Cubic Ni3HgO4 from first principles

Ni3HgO4 was derived from Pd3ZnO4 (Pm-3n; itself made from CdPd3O4 by substitution) by replacing Pd by Ni, then replacing Zn by Hg.

The DFT code relaxed the cell in PBE, with the DFT code's soft PAW datasets, plane waves to 420 eV, Gaussian smearing of 0.1 eV. A copy was also relaxed with the machine-learned potential PET-OMat-S and r2SCAN.

Computing times, on virtual CPUs of a shared Intel Xeon (Granite Rapids) server
Method | k-points | One run
PBE | 6×6×6 | 75 s on 1 CPU
r2SCAN | 6×6×6 | 83 s on 2 CPUs
PET-OMat-S | n/a | under 1 s on 1 CPU
One run is the wall time to compute the 16-atom cell from scratch, at fixed geometry with those k-points, plus any analysis of its bands, orbitals and charges, which differs between methods.

The density of states is a broadened average over interpolated bands, and can be 20% or more from the value at the Fermi level itself. The properties listed below are for a state with no moment on Ni.

Cubic, Pm-3n (No. 223), with a = 5.538 Å
O 8e (1/4, 1/4, 1/4)
Hg 2a (0, 0, 0)
Ni 6c (0, 1/2, 1/4)

At 0 K, PBE finds no imaginary vibration at the zone centre.

Property | PBE | PET-OMat-S | r2SCAN
Formation energy (eV/atom) | −0.510 | n/a | −0.719
Volume per atom (Å³) | 10.62 | 11.33 | 10.23
Bulk modulus (GPa) | 179 | 96 | n/a
Density of states within 0.4 eV of E_F (states/eV per atom) | 0.53 | n/a | 0.34
Shear modulus (GPa) | 62 | 30 | n/a
Highest phonon at Γ (cm⁻¹) | 489 | 467 | n/a

It has no band gap in PBE, and the states at the Fermi level are mainly Ni d.